Crystal record: W4As3Te2Cl3 (Pm)

This crystal was modelled from W4As3Te2Br3 (Pm; itself made from W2Se3Te by substitution) by replacing Br by Cl.

We optimised the atoms and lattice with plane-wave PBE+D3(BJ) in GPAW, keeping the symmetry. We then ran r2SCAN+rVV10 (VASP) on the result.

Computing times, on virtual CPUs of a shared server
Method | k-points | One run
PBE+D3(BJ) (GPAW) | 6×10×3 | 2.3 min on 8 CPUs
r2SCAN+rVV10 (VASP) | 6×10×3 | not given
One run is the wall time to compute the 12-atom cell from scratch, at fixed geometry with those k-points, plus any analysis of its bands, orbitals and charges, which differs between methods.

A machine-learned potential finds that this structure, once disturbed, distorts and gains at least 11 meV per atom. The density of states is a broadened average over interpolated bands, and can be 20% or more from the value at the Fermi level itself. The k-mesh alone can make changes of about 3% in the density of states, so its trend here is hardly resolved.

Property | Method and value
Formation energy (eV/atom) | PBE+D3(BJ) gives −0.045
Volume per atom (Å³) | PBE+D3(BJ) gives 21.38
Density of states within 0.4 eV of E_F (states/eV per atom) | PBE+D3(BJ) gives 0.48, r2SCAN+rVV10 gives 0.43

It has no band gap in PBE+D3(BJ), and the states at the Fermi level are mainly W d and As p.

The crystal is monoclinic (Pm). Its primitive cell in POSCAR format:
W4As3Te2Cl3
1.0
5.9876 0 0.3278
0 3.2499 0
0.7666 0 13.2266
As Cl Te W
3 3 2 4
Direct
0.3669 0 0.124
0.4318 0.5 0.6253
0.881 0.5 0.1059
0.94 0 0.616
0.0253 0 0.8501
0.5178 0.5 0.9125
0.3114 0 0.3802
0.8075 0.5 0.3921
0.9972 0 0.2395
0.4282 0 0.7724
0.5412 0.5 0.2384
0.7515 0.5 0.7435